Relaxed structures: Ge5Si3

Hydrostatic pressure was applied to Ge5Si3. The atoms and the lattice relaxed at each pressure.

Ge5Si3 (P3m1), at 0.5 GPa, relaxed in PBE (GPAW):
{"group": "P3m1", "cell": {"a": 3.976, "c": 13.056}, "sites": [["Ge", "1a", 0, 0, 0.0907], ["Ge", "1a", 0, 0, 0.4052], ["Ge", "1a", 0, 0, 0.5957], ["Ge", "1b", "1/3", "2/3", 0.8443], ["Ge", "1c", "2/3", "1/3", 0.1573], ["Si", "1a", 0, 0, 0.9058], ["Si", "1b", "1/3", "2/3", 0.657], ["Si", "1c", "2/3", "1/3", 0.3441]]}

Ge5Si3 (P3m1), at 1 GPa, relaxed in PBE (GPAW):
{"group": "P3m1", "cell": {"a": 3.967, "c": 13.028}, "sites": [["Ge", "1a", 0, 0, 0.0906], ["Ge", "1a", 0, 0, 0.4053], ["Ge", "1a", 0, 0, 0.5957], ["Ge", "1b", "1/3", "2/3", 0.8443], ["Ge", "1c", "2/3", "1/3", 0.1573], ["Si", "1a", 0, 0, 0.9058], ["Si", "1b", "1/3", "2/3", 0.657], ["Si", "1c", "2/3", "1/3", 0.3441]]}

Ge5Si3 (P3m1), at 1.5 GPa, relaxed in PBE (GPAW):
{"group": "P3m1", "cell": {"a": 3.959, "c": 13.0}, "sites": [["Ge", "1a", 0, 0, 0.0906], ["Ge", "1a", 0, 0, 0.4053], ["Ge", "1a", 0, 0, 0.5957], ["Ge", "1b", "1/3", "2/3", 0.8442], ["Ge", "1c", "2/3", "1/3", 0.1574], ["Si", "1a", 0, 0, 0.9058], ["Si", "1b", "1/3", "2/3", 0.6569], ["Si", "1c", "2/3", "1/3", 0.3441]]}

Ge5Si3 (P3m1), at 2 GPa, relaxed in PBE (GPAW):
{"group": "P3m1", "cell": {"a": 3.95, "c": 12.973}, "sites": [["Ge", "1a", 0, 0, 0.0906], ["Ge", "1a", 0, 0, 0.4053], ["Ge", "1a", 0, 0, 0.5956], ["Ge", "1b", "1/3", "2/3", 0.8442], ["Ge", "1c", "2/3", "1/3", 0.1574], ["Si", "1a", 0, 0, 0.9058], ["Si", "1b", "1/3", "2/3", 0.6569], ["Si", "1c", "2/3", "1/3", 0.3441]]}
